Orthorhombic Sc2InGa2N5 from first principles

Sc2InGa2N5 was derived from Sc2InAl2N5 (Immm; itself made from ScN by substitution) by replacing Al by Ga.

We optimised the atoms and lattice with plane-wave r2SCAN in VASP, keeping the symmetry. For comparison we relaxed it with PBEsol (VASP) and the machine-learned potential PET-MAD-S 1.6.

Computing times, on virtual CPUs of a shared server
Method | k-points | One run
r2SCAN (VASP) | 10×10×10 | 3.6 min on 8 CPUs
PBEsol (VASP) | 10×10×10 | 2.9 min on 4 CPUs
r2SCAN+rVV10 (VASP) | 10×10×10 | 11 min on 6 CPUs
PET-MAD-S 1.6 | n/a | under 1 s on 1 CPU
One run is the wall time to compute the 10-atom cell from scratch, at fixed geometry with those k-points, plus any analysis of its bands, orbitals and charges, which differs between methods.

A machine-learned potential finds that this structure, once disturbed, distorts and gains at least 27 meV per atom.

data_Sc2InGa2N5
_symmetry_space_group_name_H-M 'Immm'
_symmetry_Int_Tables_number 71
_cell_length_a 3.147
_cell_length_b 4.49
_cell_length_c 15.572
_cell_angle_alpha 90
_cell_angle_beta 90
_cell_angle_gamma 90
loop_
_atom_site_label
_atom_site_fract_x
_atom_site_fract_y
_atom_site_fract_z
N1 0 0.5 0.1037
N2 0.5 0 0.1957
N3 0.5 0 0
Ga1 0 0 0.1026
Sc1 0 0 0.3015
In1 0 0 0.5

Sc has 6 N at 2.16 to 2.28 Å; In has 6 N at 2.25 to 2.26 Å; Ga has 6 N at 2.14 to 2.25 Å.

Property | r2SCAN | PBEsol | PET-MAD-S 1.6
Band gap (eV) | 1.66 | 1.20 | n/a
Formation energy (eV/atom) | −0.883 | −0.810 | −0.897
Volume per atom (Å³) | 11.00 | 10.88 | 10.87
Harmonic-mean electron mass (m_e) | 0.548 | 0.522 | n/a

In r2SCAN the gap is indirect; the valence edge is mainly N p; the conduction edge is mainly Ga s and Sc d.

At 0 K, PET-MAD-S 1.6 finds it unstable, with imaginary vibration at the zone centre (down to 237i cm⁻¹).